Relaxed structures: KLiCrO4

In KLiCrO4, one Cr atom in 4 was replaced by Mo, Ta or W. All runs used one cell of 28 atoms, in which the atoms and the lattice relaxed.

KLiCrO4 (I-4), relaxed in HISS (our DFT code):
{"group": "I-4", "cell": {"a": 5.529, "c": 7.962}, "sites": [["Cr", "2c", 0, 0.5, 0.25], ["K", "2a", 0, 0, 0], ["Li", "2b", 0, 0, 0.5], ["O", "8g", 0.0961, 0.7192, 0.3658]]}

Mo substituting for Cr in KLiCrO4 (I-4), 1 in 4, relaxed in r2SCAN (our DFT code):
{"group": "I-4", "cell": {"a": 7.866, "c": 16.068}, "sites": [["Cr", "2b", 0, 0, 0.5], ["Cr", "2c", 0, 0.5, 0.25], ["Cr", "2d", 0, 0.5, 0.75], ["K", "8g", 0.2362, 0.7576, 0.6319], ["Li", "8g", 0.2436, 0.2549, 0.1248], ["Mo", "2a", 0, 0, 0], ["O", "8g", 0.0477, 0.1776, 0.0631], ["O", "8g", 0.0583, 0.6621, 0.3074], ["O", "8g", 0.0671, 0.6577, 0.8083], ["O", "8g", 0.0683, 0.1565, 0.5585]]}

Mo substituting for Cr in KLiCrO4 (I-4), 1 in 4, relaxed in PBEsol (our DFT code):
{"group": "I-4", "cell": {"a": 7.849, "c": 16.147}, "sites": [["Cr", "2b", 0, 0, 0.5], ["Cr", "2c", 0, 0.5, 0.25], ["Cr", "2d", 0, 0.5, 0.75], ["K", "8g", 0.2369, 0.7576, 0.6321], ["Li", "8g", 0.2439, 0.2547, 0.1246], ["Mo", "2a", 0, 0, 0], ["O", "8g", 0.0466, 0.1783, 0.063], ["O", "8g", 0.0576, 0.6628, 0.3074], ["O", "8g", 0.066, 0.6587, 0.8082], ["O", "8g", 0.0664, 0.1579, 0.5585]]}

Mo substituting for Cr in KLiCrO4 (I-4), 1 in 4, relaxed in r2SCAN+rVV10 (our DFT code):
{"group": "I-4", "cell": {"a": 7.824, "c": 15.91}, "sites": [["Cr", "2b", 0, 0, 0.5], ["Cr", "2c", 0, 0.5, 0.25], ["Cr", "2d", 0, 0.5, 0.75], ["K", "8g", 0.2358, 0.7575, 0.632], ["Li", "8g", 0.2434, 0.2545, 0.1247], ["Mo", "2a", 0, 0, 0], ["O", "8g", 0.046, 0.1794, 0.0634], ["O", "8g", 0.0576, 0.6636, 0.3077], ["O", "8g", 0.0658, 0.6594, 0.8087], ["O", "8g", 0.0674, 0.1581, 0.5589]]}

Mo substituting for Cr in KLiCrO4 (I-4), 1 in 4, relaxed in HISS (our DFT code):
{"group": "I-4", "cell": {"a": 7.859, "c": 16.125}, "sites": [["Cr", "2b", 0, 0, 0.5], ["Cr", "2c", 0, 0.5, 0.25], ["Cr", "2d", 0, 0.5, 0.75], ["K", "8g", 0.2371, 0.7578, 0.6318], ["Li", "8g", 0.2442, 0.2556, 0.1248], ["Mo", "2a", 0, 0, 0], ["O", "8g", 0.0503, 0.1741, 0.0623], ["O", "8g", 0.058, 0.659, 0.3065], ["O", "8g", 0.0676, 0.6543, 0.8073], ["O", "8g", 0.0677, 0.1536, 0.5576]]}

Mo substituting for Cr in KLiCrO4 (I-4), 1 in 4, relaxed in HSE06 (VASP):
{"group": "I-4", "cell": {"a": 7.901, "c": 16.214}, "sites": [["Cr", "2b", 0, 0, 0.5], ["Cr", "2c", 0, 0.5, 0.25], ["Cr", "2d", 0, 0.5, 0.75], ["K", "8g", 0.2374, 0.7577, 0.6318], ["Li", "8g", 0.2444, 0.2552, 0.1248], ["Mo", "2a", 0, 0, 0], ["O", "8g", 0.0514, 0.1743, 0.0624], ["O", "8g", 0.0592, 0.6595, 0.3068], ["O", "8g", 0.0683, 0.655, 0.8076], ["O", "8g", 0.0683, 0.1543, 0.5579]]}

Ta substituting for Cr in KLiCrO4 (I-4), 1 in 4, spin-polarized, relaxed in r2SCAN (our DFT code) (doubtful: the cell's symmetry or starting geometry may have kept it from a lower structure):
{"group": "I-4", "cell": {"a": 7.859, "c": 16.346}, "sites": [["Cr", "2b", 0, 0, 0.5], ["Cr", "2c", 0, 0.5, 0.25], ["Cr", "2d", 0, 0.5, 0.75], ["K", "8g", 0.2302, 0.7584, 0.6349], ["Li", "8g", 0.2404, 0.7411, 0.3745], ["O", "8g", 0.0434, 0.1838, 0.0674], ["O", "8g", 0.0545, 0.664, 0.3061], ["O", "8g", 0.0721, 0.1546, 0.5578], ["O", "8g", 0.0732, 0.6549, 0.8075], ["Ta", "2a", 0, 0, 0]]}

Ta substituting for Cr in KLiCrO4 (I-4), 1 in 4, spin-polarized, relaxed in PBEsol (our DFT code) (doubtful: the cell's symmetry or starting geometry may have kept it from a lower structure):
{"group": "I-4", "cell": {"a": 7.841, "c": 16.421}, "sites": [["Cr", "2b", 0, 0, 0.5], ["Cr", "2c", 0, 0.5, 0.25], ["Cr", "2d", 0, 0.5, 0.75], ["K", "8g", 0.2326, 0.7574, 0.6343], ["Li", "8g", 0.2407, 0.259, 0.1255], ["O", "8g", 0.0435, 0.1845, 0.067], ["O", "8g", 0.0533, 0.6648, 0.3062], ["O", "8g", 0.0705, 0.1559, 0.5578], ["O", "8g", 0.0725, 0.6558, 0.8074], ["Ta", "2a", 0, 0, 0]]}

Ta substituting for Cr in KLiCrO4 (I-4), 1 in 4, spin-polarized, relaxed in r2SCAN+rVV10 (our DFT code) (doubtful: the cell's symmetry or starting geometry may have kept it from a lower structure):
{"group": "I-4", "cell": {"a": 7.812, "c": 16.197}, "sites": [["Cr", "2b", 0, 0, 0.5], ["Cr", "2c", 0, 0.5, 0.25], ["Cr", "2d", 0, 0.5, 0.75], ["K", "8g", 0.2292, 0.7583, 0.6348], ["Li", "8g", 0.2404, 0.2591, 0.1255], ["O", "8g", 0.0408, 0.1859, 0.0677], ["O", "8g", 0.0541, 0.6655, 0.3063], ["O", "8g", 0.0718, 0.6567, 0.8079], ["O", "8g", 0.072, 0.156, 0.5581], ["Ta", "2a", 0, 0, 0]]}

Ta substituting for Cr in KLiCrO4 (I-4), 1 in 4, spin-polarized, relaxed in HISS (our DFT code) (doubtful: the cell's symmetry or starting geometry may have kept it from a lower structure):
{"group": "I-4", "cell": {"a": 7.859, "c": 16.401}, "sites": [["Cr", "2b", 0, 0, 0.5], ["Cr", "2c", 0, 0.5, 0.25], ["Cr", "2d", 0, 0.5, 0.75], ["K", "8g", 0.2299, 0.7595, 0.6356], ["Li", "8g", 0.2388, 0.7421, 0.3744], ["O", "8g", 0.0444, 0.1806, 0.0678], ["O", "8g", 0.0543, 0.6606, 0.3053], ["O", "8g", 0.0713, 0.1516, 0.5569], ["O", "8g", 0.0742, 0.651, 0.8065], ["Ta", "2a", 0, 0, 0]]}

Ta substituting for Cr in KLiCrO4 (I-4), 1 in 4, spin-polarized, relaxed in HSE06 (VASP) (doubtful: the cell's symmetry or starting geometry may have kept it from a lower structure):
{"group": "I-4", "cell": {"a": 7.908, "c": 16.458}, "sites": [["Cr", "2b", 0, 0, 0.5], ["Cr", "2c", 0, 0.5, 0.25], ["Cr", "2d", 0, 0.5, 0.75], ["K", "8g", 0.2309, 0.759, 0.6348], ["Li", "8g", 0.2393, 0.7429, 0.3743], ["O", "8g", 0.0474, 0.1813, 0.0669], ["O", "8g", 0.0548, 0.6613, 0.3057], ["O", "8g", 0.0715, 0.1524, 0.5573], ["O", "8g", 0.0743, 0.6519, 0.8068], ["Ta", "2a", 0, 0, 0]]}

W substituting for Cr in KLiCrO4 (I-4), 1 in 4, relaxed in r2SCAN (our DFT code):
{"group": "I-4", "cell": {"a": 7.868, "c": 16.101}, "sites": [["Cr", "2b", 0, 0, 0.5], ["Cr", "2c", 0, 0.5, 0.25], ["Cr", "2d", 0, 0.5, 0.75], ["K", "8g", 0.2346, 0.7587, 0.6328], ["Li", "8g", 0.2425, 0.2554, 0.1247], ["O", "8g", 0.0467, 0.1789, 0.0635], ["O", "8g", 0.0582, 0.6622, 0.3072], ["O", "8g", 0.0676, 0.6574, 0.8082], ["O", "8g", 0.0692, 0.156, 0.5584], ["W", "2a", 0, 0, 0]]}

W substituting for Cr in KLiCrO4 (I-4), 1 in 4, relaxed in PBEsol (our DFT code):
{"group": "I-4", "cell": {"a": 7.851, "c": 16.181}, "sites": [["Cr", "2b", 0, 0, 0.5], ["Cr", "2c", 0, 0.5, 0.25], ["Cr", "2d", 0, 0.5, 0.75], ["K", "8g", 0.2352, 0.7587, 0.633], ["Li", "8g", 0.2428, 0.2552, 0.1245], ["O", "8g", 0.0455, 0.1798, 0.0634], ["O", "8g", 0.0574, 0.6629, 0.3072], ["O", "8g", 0.0667, 0.6584, 0.8081], ["O", "8g", 0.0674, 0.1573, 0.5584], ["W", "2a", 0, 0, 0]]}

W substituting for Cr in KLiCrO4 (I-4), 1 in 4, relaxed in r2SCAN+rVV10 (our DFT code):
{"group": "I-4", "cell": {"a": 7.823, "c": 15.947}, "sites": [["Cr", "2b", 0, 0, 0.5], ["Cr", "2c", 0, 0.5, 0.25], ["Cr", "2d", 0, 0.5, 0.75], ["K", "8g", 0.2342, 0.7586, 0.6329], ["Li", "8g", 0.2423, 0.255, 0.1246], ["O", "8g", 0.0448, 0.1808, 0.0638], ["O", "8g", 0.0576, 0.6637, 0.3074], ["O", "8g", 0.0664, 0.6591, 0.8086], ["O", "8g", 0.0685, 0.1576, 0.5588], ["W", "2a", 0, 0, 0]]}

W substituting for Cr in KLiCrO4 (I-4), 1 in 4, relaxed in HISS (our DFT code):
{"group": "I-4", "cell": {"a": 7.863, "c": 16.161}, "sites": [["Cr", "2b", 0, 0, 0.5], ["Cr", "2c", 0, 0.5, 0.25], ["Cr", "2d", 0, 0.5, 0.75], ["K", "8g", 0.2352, 0.759, 0.6328], ["Li", "8g", 0.2431, 0.2565, 0.1248], ["O", "8g", 0.0493, 0.1761, 0.0629], ["O", "8g", 0.0576, 0.6591, 0.3063], ["O", "8g", 0.0684, 0.6538, 0.8072], ["O", "8g", 0.0687, 0.1529, 0.5575], ["W", "2a", 0, 0, 0]]}

W substituting for Cr in KLiCrO4 (I-4), 1 in 4, relaxed in HSE06 (VASP):
{"group": "I-4", "cell": {"a": 7.905, "c": 16.258}, "sites": [["Cr", "2b", 0, 0, 0.5], ["Cr", "2c", 0, 0.5, 0.25], ["Cr", "2d", 0, 0.5, 0.75], ["K", "8g", 0.2353, 0.7589, 0.6328], ["Li", "8g", 0.2434, 0.2562, 0.1248], ["O", "8g", 0.05, 0.1768, 0.063], ["O", "8g", 0.0587, 0.6598, 0.3065], ["O", "8g", 0.0694, 0.6544, 0.8074], ["O", "8g", 0.0695, 0.1536, 0.5578], ["W", "2a", 0, 0, 0]]}
